Monoclinic Cs2PdIClBr2 from first principles

Cs2PdIClBr2 was derived from Cs2PtCl2Br2 (Pmm2) by replacing 50% of the Cl by I in an ordered pattern, then replacing Pt by Pd.

Structure relaxed by HSE06 in our DFT code. Relaxed separately: r2SCAN (our DFT code) and the machine-learned potential PET-OMat-S.

Computing times, on virtual CPUs of a shared Intel Xeon server
Method | k-points | One run
HSE06 (our DFT code) | 4×2×2 | 3.4 min on 1 CPU
r2SCAN (our DFT code) | 6×4×4 | 3.1 min on 2 CPUs
r2SCAN+rVV10 (our DFT code) | 6×4×4 | 3.1 min on 1 CPU
RS-DDH (VASP) | 3×2×2 | not given
PET-OMat-S | n/a | under 1 s on 1 CPU
PBEsol+DMFT (w2dynamics) | 8×4×4 | not given
One run is the wall time to compute the 7-atom cell from scratch, at fixed geometry with those k-points, plus any analysis of its bands, orbitals and charges, which differs between methods. One run of RS-DDH (VASP) leaves out the run for its permittivity. Semilocal runs correct the energies, forces and stresses of HSE06 (our DFT code) for a coarse k-mesh, and a single run's time leaves them out. DMFT's k-points and times are for primitive cells, which can have fewer atoms, and one run covers its bands and all the iterations of its loop.

Spin-orbit coupling is left out of the properties listed below, though the crystal holds I. The formation energy's elemental references include the Br2 molecule and the I2 molecule. The HSE06 k-mesh is coarse, which can put its gap about 0.05 eV off.

The crystal is monoclinic (Pm). Its primitive cell in POSCAR format:
Cs2PdIClBr2
1.0
4.9127 0 0
0 7.9526 0.3996
0 0.3998 7.946
I Cl Br Cs Pd
1 1 2 2 1
Direct
0.5 0.2418 0.2394
0.5 0.7999 0.2865
0.5 0.2038 0.691
0.5 0.7653 0.7162
0 0.9728 0.9832
0 0.5187 0.491
0.5 0.9977 0.4836

Property | Method and value
Band gap (eV) | HSE06 gives 2.58, r2SCAN gives 1.50
Formation energy (eV/atom) | HSE06 gives −1.430, r2SCAN gives −1.486, PET-OMat-S gives −1.362
Volume per atom (Å³) | HSE06 gives 44.24, r2SCAN gives 42.90, PET-OMat-S gives 45.17
Bulk modulus (GPa) | HSE06 gives 8, r2SCAN gives 9, PET-OMat-S gives 8
Shear modulus (GPa) | HSE06 gives 5, r2SCAN gives 6, PET-OMat-S gives 5
Debye temperature from elasticity (K) | HSE06 gives 108, r2SCAN gives 115, PET-OMat-S gives 103

In HSE06 the gap is direct. The hybrid RS-DDH in the program VASP disagrees on the band gap, giving 4.06 eV. Dynamical mean-field theory (PBEsol+DMFT in w2dynamics; U = 5.2 eV and J = 0.7 eV on Pd d; a static U of 3 eV on Br p and 4 eV on Cl p and 3 eV on I p) describes the paramagnet at 600 K. Such results depend on U and J, and a gap is typically 0.6 eV off. The paramagnet is an insulator, whose states are 47% Pd d just below the gap and 38% just above. It has a gap of about 1.6 eV and no large unscreened d moment.

At 0 K, PBEsol in our DFT code finds no imaginary vibration at the zone centre.